Relaxed structures: In2GaPAs2

In In2GaPAs2, every P atom was replaced by N or Sb. Each began in the structure of In2GaPAs2, and the atoms and the lattice relaxed within its symmetry.

In2GaNAs2 (Imm2), relaxed in PBEsol (VASP):
{"group": "Imm2", "cell": {"a": 3.881, "b": 3.991, "c": 16.66}, "sites": [["As", "2b", 0, 0.5, 0.3556], ["As", "2b", 0, 0.5, 0.657], ["Ga", "2a", 0, 0, 0.4384], ["In", "2a", 0, 0, 0.0544], ["In", "2a", 0, 0, 0.7536], ["N", "2b", 0, 0.5, 0.991]]}
